Relaxed structures: CrFeRh4Ge2

In CrFeRh4Ge2, every Rh atom was replaced by Co, Cu or Ir. Each began in the structure of CrFeRh4Ge2, and the atoms and the lattice relaxed within its symmetry.

CrFeCo4Ge2 (R-3m), held on the lattice of CrFeRh4Ge2, spin-polarized, relaxed in PBEsol (VASP):
{"group": "R-3m", "cell": {"a": 4.246, "c": 20.606}, "sites": [["Co", "6c", 0, 0, 0.1228], ["Co", "6c", 0, 0, 0.3721], ["Cr", "3b", 0, 0, 0.5], ["Fe", "3a", 0, 0, 0], ["Ge", "6c", 0, 0, 0.2468]]}
